Relaxed structures: LuScSi2O7

One point defect at a time was put into LuScSi2O7: O vacancy (site 1 of 4); O vacancy (site 2 of 4); H interstitial. The perfect cell has 33 atoms. Its lattice was held, and the atoms relaxed.

A neutral O vacancy (site 1 of 4) in LuScSi2O7 (C2), 33-atom cell, relaxed in PBEsol:
32
Lattice="-5.6346 0 -4.5979 -4.2891 4.3149 4.5959 4.2891 4.3149 -4.5959" pbc="T T T"
Si -0.407 4.209 -7.319
O -1.833 4.902 -6.591
Si -3.405 4.424 -6.391
O 0.537 4.275 -5.911
O -3.554 3.01 -5.563
O -3.888 5.715 -5.458
Lu -2.131 6.834 -4.806
Sc -2.374 1.56 -4.568
Lu -5.617 2.592 -4.597
O -4.225 1.242 -3.645
O -1.097 2.951 -3.558
O -0.776 5.628 -3.638
O -5.197 4.32 -3.304
O 1.533 4.317 -3.268
Si -1.245 4.353 -2.72
O -2.809 4.695 -2.386
Si -4.34 4.378 -1.919
O -7.089 4.276 -1.301
O -0.481 4.306 -1.279
O -4.431 2.974 -1.072
O -1.408 1.281 -1.039
O -4.77 5.625 -0.952
O -1.311 7.229 -1.004
Sc -3.235 1.57 -0.048
Sc -0.107 5.935 0.029
Lu -3.355 6.946 0.027
O -1.996 2.903 1.003
O -1.93 5.593 0.972
O -6.175 4.172 1.224
Si -2.256 4.266 1.874
O -3.825 4.401 2.26
Si -5.396 4.248 2.663

A neutral O vacancy (site 2 of 4) in LuScSi2O7 (C2), 33-atom cell, relaxed in PBEsol:
32
Lattice="-5.6346 0 -4.5979 -4.2891 4.3149 4.5959 4.2891 4.3149 -4.5959" pbc="T T T"
Si -0.266 4.333 -7.3
O -1.825 4.545 -6.875
Si -3.392 4.333 -6.475
O 0.539 4.338 -5.871
O -3.585 2.947 -5.62
O -3.769 5.642 -5.562
Sc -2.311 1.592 -4.599
Lu -2.337 6.956 -4.541
O -4.198 1.311 -3.645
O -1.061 2.935 -3.582
O -0.891 5.619 -3.621
O -4.375 7.258 -3.554
O -5.18 4.26 -3.333
O 1.452 4.31 -3.313
Si -1.266 4.305 -2.711
O -2.826 4.529 -2.306
Si -4.396 4.31 -1.9
O -7.061 4.269 -1.316
O -0.452 4.286 -1.3
O -4.572 2.946 -1.004
O -4.753 5.631 -0.994
O -1.258 7.3 -0.989
Sc -3.371 1.602 0.031
Lu 0.014 2.583 -0.037
Sc -0.01 5.944 -0.018
Lu -3.279 6.914 -0.012
O -2.02 2.906 0.942
O -1.853 5.594 0.948
O -6.173 4.352 1.334
Si -2.235 4.279 1.856
O -3.801 4.469 2.241
Si -5.376 4.482 2.826

A neutral H interstitial in LuScSi2O7 (C2), 33-atom cell, spin-polarized, relaxed in PBEsol:
34
Lattice="-5.6346 0 -4.5979 -4.2891 4.3149 4.5959 4.2891 4.3149 -4.5959" pbc="T T T"
Si -0.35 4.389 -7.207
O -1.87 4.677 -6.709
Si -3.439 4.388 -6.394
O 0.533 4.336 -5.853
O -3.629 2.999 -5.556
O -3.91 5.686 -5.524
Sc -2.323 1.621 -4.586
Lu -2.54 6.903 -4.381
O -0.771 5.798 -3.721
O -1.12 3.086 -3.626
O -4.244 1.434 -3.472
O -4.523 7.357 -3.52
O -5.235 4.383 -3.32
O 1.436 4.323 -3.228
Si -1.239 4.502 -2.824
O -2.825 5.015 -2.673
H -4.131 2.366 -2.243
Si -4.27 4.537 -2.045
O -4.097 2.994 -1.417
O -0.636 4.381 -1.322
O -7.047 4.223 -1.214
O -1.356 1.308 -0.962
O -1.392 7.266 -1.003
O -4.684 5.586 -0.898
Lu -0.018 2.7 -0.057
Sc -0.135 5.981 0.003
Sc -3.171 1.62 0.055
Lu -3.336 6.979 0.075
O -1.941 2.96 1.045
O -1.937 5.646 1.073
O -6.163 4.327 1.312
Si -2.207 4.289 1.956
O -3.784 4.354 2.357
Si -5.362 4.299 2.726
